Ca4CrRe2O12 (R-3m)

The starting structure is that of Ba4CoRe2O12 (R-3m), with Co replaced by Cr, and Ba replaced by Ca.

Method
VASP relaxed the atoms and the lattice in PBE+U, with PBE PAW potentials (O, Ca_pv, Cr_pv, Re), a 520 eV cutoff, Gaussian smearing of 0.05 eV, U = 3.7 eV on Cr d and 5×5×5 k-points along the computed cell's own vectors. r2SCAN was run once at that geometry, with no U, from the same starting spins. Its potential for Cr has the 3p shell in the core. The spins are collinear and spin–orbit coupling is left out, so no moment has an orbital part. An atom's moment is the part within a sphere round it, so the atoms' moments needn't add up to the cell's. In a test, such moments on V to Ni lay typically 0.2 to 0.4 μB from measured ordered moments.

Computing times, on virtual CPUs of a shared Intel Xeon server
Method | k-points | Work | Runs | Total CPU time
PBE+U (VASP) | 5×5×5 | 1 cell of 19 atoms, relaxed | 4 | 2.6 h
r2SCAN (VASP) | 5×5×5 | 1 cell of 19 atoms, fixed geometry | 1 | 4.1 h
A total includes any relaxation, mostly from another method's geometry, and further runs for band edges, spin states, other properties or references, whose cells and meshes can differ.

A machine-learned potential finds that the relaxed structure, once disturbed, distorts and gains about 64 meV per atom or more. In a metal, r2SCAN tends to overstate moments. The PBE+U formation energy is against the pure elements, each relaxed by the same method but with no U on Cr. It includes the fitted corrections of Wang et al. (2021) that the Materials Project uses: −0.687 eV for each O and −1.999 eV for each Cr. In a test on known compounds, such values lay typically 0.05 eV per atom from measured enthalpies, and over 0.18 in one case of ten. It doesn't show whether the crystal is stable against other compounds.

Structure
The crystal is trigonal, R-3m (No. 166, hexagonal axes), with a = 5.458 Å, c = 26.549 Å. These and the sites are of the conventional cell, and the computed one has 19 atoms.

Element | Site | Position | Spin moment in PBE+U (μB) | Spin moment in r2SCAN (μB)
O | 18h | 0.1699, 0.3398, 0.0421 | 0.00 | 0.01
O | 18h | 0.5011, 0.0023, 0.1237 | −0.01 | 0.00
Ca | 6c | 0, 0, 0.2862 | −0.01 | −0.01
Ca | 6c | 0, 0, 0.1404 | −0.01 | −0.01
Cr | 3a | 0, 0, 0 | 2.74 | 2.57
Re | 6c | 0, 0, 0.4200 | −0.35 | −0.34

Results
Property | Method and value
Net spin moment of the 19-atom cell | PBE+U gives 2.00 μB, r2SCAN gives 2.00 μB
Formation energy | PBE+U gives −2.674 eV/atom
Volume | PBE+U gives 12.02 Å³ per atom

In PBE+U the state given has antiparallel spins that don't cancel, and no gap or one of under 0.1 eV. Its spins started with sizes of 4 μB on Cr and 1 μB on Re. The crystal was relaxed from a start with parallel spins. No other order was tried, so the true one is left open. The relaxation kept the symmetry of the atoms and their starting spins. Any distortions of under 0.02 Å were then averaged out.